Relaxed structures from a DFT study of InGaZnO4 (R3m) with Be on 11.1% of the Zn sites (1.4×10²¹ cm⁻³); crystal with Ga and Zn in separate layers, periodic array of neutral dopants, at the undoped r2SCAN lattice

They can include metastable forms, forms that only their symmetry keeps from distorting, and reference structures, such as a clean host or a free molecule. Many lattices were held, and may come from another functional.

A doped cell (1 Be, 9 Ga, 9 In, 36 O and 8 Zn atoms), relaxed in r2SCAN on the undoped crystal's lattice:
63
Lattice="-4.966 8.6013 0 9.932 0 0 4.966 -0.9557 -8.5883" pbc="T T T"
Zn 3.344 1.965 -8.572
Zn 6.595 1.966 -8.572
Zn 1.716 4.769 -8.582
Zn 8.225 4.769 -8.582
Zn 3.351 7.587 -8.582
Zn 6.591 7.587 -8.583
O 8.282 0.947 -8.052
O 11.589 0.947 -8.052
O 3.537 3.951 -8.091
O 6.402 3.952 -8.091
O 4.97 6.432 -8.087
O 4.97 0.947 -8.028
O 9.936 3.823 -8.045
O 1.656 6.691 -8.038
O 8.285 6.69 -8.039
Ga 4.97 0.957 -6.067
Ga 8.283 0.954 -6.082
Ga 11.588 0.953 -6.082
O 3.308 1.937 -6.144
O 6.632 1.938 -6.143
O 9.936 1.917 -6.058
Ga 3.342 3.841 -6.08
Ga 6.597 3.841 -6.081
Ga 9.936 3.825 -6.065
O 1.678 4.761 -6.145
O 8.263 4.761 -6.145
Ga 4.97 6.646 -6.088
Ga 1.658 6.68 -6.066
Ga 8.282 6.68 -6.066
O 0.004 7.638 -6.073
O 3.333 7.627 -6.126
O 6.606 7.627 -6.128
O 4.969 4.772 -5.893
O 1.675 0.944 -4.127
O 8.264 0.944 -4.127
O 4.97 0.955 -4.123
O 3.266 3.81 -4.101
O 6.674 3.81 -4.101
O 0.004 3.866 -4.095
O -1.638 6.665 -4.098
O 1.645 6.665 -4.098
O 4.97 6.723 -4.107
In 9.936 1.913 -3.061
In 4.97 4.775 -3.1
In 3.311 1.911 -3.031
In 6.628 1.912 -3.031
In 1.648 4.78 -2.961
In 8.292 4.78 -2.961
In 0.004 7.628 -3.004
In 3.314 7.641 -3.027
In 6.626 7.642 -3.026
O 3.322 -0.004 -1.973
O 6.618 -0.004 -1.974
O 9.936 0.014 -1.989
O 1.648 2.852 -1.96
O 4.97 2.873 -2
O 8.292 2.853 -1.96
O 3.326 5.728 -1.971
O 6.614 5.728 -1.971
O 0.004 5.738 -1.786
Be 0.003 5.732 -0.07
Zn 9.937 0 -0.018
Zn 4.97 2.873 -0.035
